Tetragonal Sc3PTe2 from first principles

This crystal was derived from In3SbTe2 (I4/mmm) by replacing Sb by P, then replacing In by Sc.

PBEsol: plane-wave DFT (our DFT code), gave the structure
HSE06: hybrid DFT (our DFT code), relaxed for itself
r2SCAN: meta-GGA DFT (our DFT code), relaxed for itself

Computing times, on virtual CPUs of a shared Intel Xeon server
Method | k-points | One run
PBEsol (our DFT code) | 9×9×9 | 1.8 min on 1 CPU
TM (VASP) | 9×9×9 | not given
r2SCAN (our DFT code) | 9×9×9 | 71 s on 1 CPU
HSE06 (our DFT code) | 7×7×7 | 60 s on 6 CPUs
One run is the wall time to compute the 6-atom cell from scratch, at fixed geometry with those k-points, plus any analysis of its bands, orbitals and charges, which differs between methods.

The formation energy's elemental references include orthorhombic P. HSE06 tends to make a metal's bands too wide and its moments too large, so a GGA is often nearer to measurement. The density of states is a broadened average over interpolated bands, and can be 20% or more from the value at the Fermi level itself.

The crystal is tetragonal (I4/mmm). Its primitive cell in extended XYZ format, in Å:
6
Lattice="0 -3.9259 0 -3.9259 0 0 1.963 -1.963 -8.7376" pbc="T T T"
Sc 0 0 0
Sc -1.963 -1.963 -2.462
Sc 0 -3.926 -6.276
P -1.963 -1.963 0
Te -1.963 -1.963 -5.699
Te 0 -3.926 -3.039

At 0 K, PBEsol finds no imaginary vibration at the zone centre.

Formation energy (eV/atom): PBEsol gives −1.329, HSE06 gives −1.444, r2SCAN gives −1.463
Volume per atom (Å³): PBEsol gives 22.45, HSE06 gives 23.15, r2SCAN gives 23.52
Bulk modulus (GPa): PBEsol gives 71, HSE06 gives 65, r2SCAN gives 61
Density of states at E_F (states/eV per atom): PBEsol gives 0.43, HSE06 gives 0.36, r2SCAN gives 0.44
Shear modulus (GPa): PBEsol gives 42, HSE06 gives 40, r2SCAN gives 39
Debye temperature from elasticity (K): PBEsol gives 333, HSE06 gives 326, r2SCAN gives 324

It has no band gap in PBEsol, and the states at the Fermi level are mainly Sc d. It has none in HSE06 either. The machine-learned potential PET-OMat-S has no result, as it relaxes the parent to another structure.